Relaxed structures: GaScN2

In GaScN2, every Sc atom was replaced by Al or In. Each began in the structure of GaScN2, and the atoms and the lattice relaxed within its symmetry.

GaInN2 (R-3m), held on the lattice of GaScN2, relaxed in PBEsol (VASP):
{"group": "R-3m", "cell": {"a": 3.108, "c": 14.773}, "sites": [["Ga", "3b", 0, 0, 0.5], ["In", "3a", 0, 0, 0], ["N", "6c", 0, 0, 0.2419]]}
